Relaxed structures: BiSb3S6

A uniaxial stress strained a sheet of BiSb3S6 in its plane, at right angles to a shortest lattice vector. Positive strain is tensile. The atoms and the rest of the lattice relaxed, so that the only stress is the imposed one.

A sheet of BiSb3S6, +0.5% uniaxial strain in its plane, at right angles to a shortest lattice vector, relaxed in PBE (VASP):
10
Lattice="0 3.8629 0 -10.2628 -1.9314 0 0 0 16.4283" pbc="T T F"
S -7.673 0 5.2
Bi -9.32 1.931 5.691
S -1.491 1.931 6.873
Sb -3.519 0 7.576
S -8.976 1.931 8.295
S -5.206 1.931 8.381
Sb -0.395 1.931 9.072
S -2.427 0 9.757
Sb -4.859 1.931 10.876
S -6.441 0 11.259

A sheet of BiSb3S6, +1% uniaxial strain in its plane, at right angles to a shortest lattice vector, relaxed in PBE (VASP):
10
Lattice="0 3.8619 0 -10.3138 -1.931 0 0 0 16.4283" pbc="T T F"
S -7.729 0 5.203
Bi -9.375 1.931 5.694
S -1.499 1.931 6.874
Sb -3.529 0 7.576
S -9.033 1.931 8.299
S -5.218 1.931 8.378
Sb -0.405 1.931 9.073
S -2.438 0 9.757
Sb -4.874 1.931 10.873
S -6.456 0 11.254

A sheet of BiSb3S6, +2% uniaxial strain in its plane, at right angles to a shortest lattice vector, relaxed in PBE (VASP):
10
Lattice="0 3.8608 0 -10.4159 -1.9304 0 0 0 16.4283" pbc="T T F"
S -7.845 0 5.208
Bi -9.492 1.93 5.697
S -1.515 1.93 6.875
Sb -3.547 0 7.576
S -9.15 1.93 8.303
S -5.241 1.93 8.373
Sb -0.423 1.93 9.074
S -2.458 0 9.757
Sb -4.901 1.93 10.87
S -6.484 0 11.247

A sheet of BiSb3S6, +2% uniaxial strain in its plane, at right angles to a shortest lattice vector, other dimensions held, relaxed in PBE (VASP):
10
Lattice="0 3.864 0 -10.4159 -1.932 0 0 0 16.4283" pbc="T T F"
S -7.847 0 5.209
Bi -9.492 1.932 5.698
S -1.516 1.932 6.875
Sb -3.547 0 7.576
S -9.151 1.932 8.304
S -5.24 1.932 8.372
Sb -0.423 1.932 9.074
S -2.458 0 9.757
Sb -4.9 1.932 10.869
S -6.482 0 11.246
